Computed properties of Pb2VO4 (I4/mmm)

Pb2VO4 was built from Sr2VO4 (I4/mmm) by replacing Sr by Pb.

Method
r2SCAN: meta-GGA DFT (our DFT code), gave the structure
PBEsol: plane-wave DFT (our DFT code), relaxed for itself
PBEsol+SOC: plane-wave DFT (VASP), at the r2SCAN geometry

Computing times, on virtual CPUs of a shared AMD EPYC server
Method | k-points | One run
r2SCAN (our DFT code) | 9×9×9 | 78 s on 1 CPU
r2SCAN (VASP) | 9×9×9 | not given
PBEsol (our DFT code) | 9×9×9 | 45 s on 1 CPU
PBEsol+SOC (VASP) | 9×9×9 | not given
TPSS (VASP) | 9×9×9 | not given
TM (VASP) | 9×9×9 | not given
RPA@r2SCAN (VASP) | n/a | not given
PBEsol+DMFT (w2dynamics) | 10×10×10 | not given
One run is the wall time to compute the 7-atom cell from scratch, at fixed geometry with those k-points, plus any analysis of its bands, orbitals and charges, which differs between methods. The RPA's time for a cell covers about twenty starts of its program, on the primitive cell and several k-meshes, which count as one run. DMFT's k-points and times are for primitive cells, which can have fewer atoms, and one run covers its bands and all the iterations of its loop.

A machine-learned potential finds that this structure, once disturbed, distorts and gains at least 40 meV per atom. r2SCAN tends to overstate a metal's moments. r2SCAN often misses the gap of magnetic compounds like this one. The density of states is a broadened average over interpolated bands, and can be 20% or more from the value at the Fermi level itself. Bulk Pb2VO4 was computed with parallel spins. At its relaxed geometry under PBEsol, the lower of two antiparallel starts ends within 15 meV per magnetic atom, so the true order is left open.

Properties
Property | Method and value
Formation energy (eV/atom) | r2SCAN gives −1.778, PBEsol gives −1.654
Spin moment per atom (μB) | r2SCAN gives 0.14, PBEsol gives 0.14, PBEsol+SOC gives 0.14
Volume per atom (Å³) | r2SCAN gives 13.52, PBEsol gives 13.31
Density of states at E_F (states/eV per atom) | r2SCAN gives 0.23, PBEsol gives 0.32, PBEsol+SOC gives 0.31

It has no band gap in r2SCAN, and the states at the Fermi level are mainly V d. The hybrid HSE06 in our DFT code has no result, as its electronic state failed the program's own checks. The hybrid HSE06 in the program VASP has no result, as it failed a test of convergence. Dynamical mean-field theory (PBEsol+DMFT in w2dynamics; U = 5.8 eV and J = 0.64 eV on V d; a static U of 8 eV on O p) describes the paramagnet at 600 K. Such results depend on U and J, and some true Mott insulators stay metals. The paramagnet is a Fermi liquid. It has a mass enhancement of 2.1 and unscreened d moments of up to 0.7 μB.

Stability
At 0 K, r2SCAN finds it unstable, with imaginary vibration at the zone centre (down to 71i cm⁻¹). The RPA's numerical error is about 5 meV per atom in a crystal with a clear gap and 15 in one without (40 in a magnetic metal), or at times three times that, so it doesn't resolve smaller differences. In RPA@r2SCAN (VASP), at the r2SCAN geometry, this crystal's formation energy from the elements is −1.725 eV/atom.

Structure
The crystal is tetragonal (I4/mmm). Its primitive cell in extended XYZ format, in Å:
7
Lattice="0 -3.7991 0 -3.7991 0 0 1.8996 -1.8996 -6.5572" pbc="T T T"
O 0 -1.9 0
O -1.9 0 0
O -1.9 -1.9 -4.54
O 0 -3.799 -2.017
V 0 0 0
Pb -1.9 -1.9 -1.981
Pb 0 -3.799 -4.577